Relaxed structures: InGa2Al3As6

In InGa2Al3As6, every As atom was replaced by P or Sb. Each began in the structure of InGa2Al3As6, and the atoms and the lattice relaxed within its symmetry.

InGa2Al3As6 (Cm), relaxed in PBEsol (VASP):
{"group": "Cm", "cell": {"a": 7.03, "b": 12.172, "c": 7.039, "beta": 109.55}, "sites": [["Al", "2a", 0.1668, 0, 0.5002], ["Al", "4b", 0.167, 0.1662, 0], ["As", "2a", 0.2742, 0, 0.8692], ["As", "2a", 0.2955, 0.5, 0.3931], ["As", "4b", 0.2918, 0.1659, 0.3733], ["As", "4b", 0.2979, 0.3245, 0.8702], ["Ga", "4b", 0.1666, 0.3308, 0.5001], ["In", "2a", 0.167, 0.5, 0.0002]]}

InGa2Al3P6 (Cm), relaxed in PBEsol (VASP):
{"group": "Cm", "cell": {"a": 6.765, "b": 11.714, "c": 6.776, "beta": 109.56}, "sites": [["Al", "2a", 0.1665, 0, 0.5], ["Al", "4b", 0.167, 0.1662, 0.0001], ["Ga", "4b", 0.1666, 0.3307, 0.5001], ["In", "2a", 0.1673, 0.5, 0.0003], ["P", "2a", 0.2734, 0, 0.869], ["P", "2a", 0.2954, 0.5, 0.3942], ["P", "4b", 0.292, 0.1661, 0.3735], ["P", "4b", 0.2981, 0.324, 0.8696]]}

InGa2Al3Sb6 (Cm), relaxed in PBEsol (VASP):
{"group": "Cm", "cell": {"a": 7.601, "b": 13.161, "c": 7.612, "beta": 109.54}, "sites": [["Al", "2a", 0.1668, 0, 0.4998], ["Al", "4b", 0.1669, 0.1665, 0.0003], ["Ga", "4b", 0.1665, 0.3313, 0.5], ["In", "2a", 0.1671, 0.5, 0.0004], ["Sb", "2a", 0.2779, 0, 0.8705], ["Sb", "2a", 0.2937, 0.5, 0.3901], ["Sb", "4b", 0.2928, 0.1669, 0.3745], ["Sb", "4b", 0.2961, 0.3264, 0.8697]]}

InGa2Al3P6 (Cm), held on the lattice of InGa2Al3As6, relaxed in PBEsol (VASP):
{"group": "Cm", "cell": {"a": 7.03, "b": 12.172, "c": 7.039, "beta": 109.55}, "sites": [["Al", "2a", 0.1659, 0, 0.501], ["Al", "4b", 0.1666, 0.1663, 0.9987], ["Ga", "4b", 0.1675, 0.3307, 0.5008], ["In", "2a", 0.1667, 0.5, 0.0005], ["P", "2a", 0.274, 0, 0.8695], ["P", "2a", 0.2959, 0.5, 0.393], ["P", "4b", 0.2915, 0.1658, 0.373], ["P", "4b", 0.2981, 0.3244, 0.8705]]}
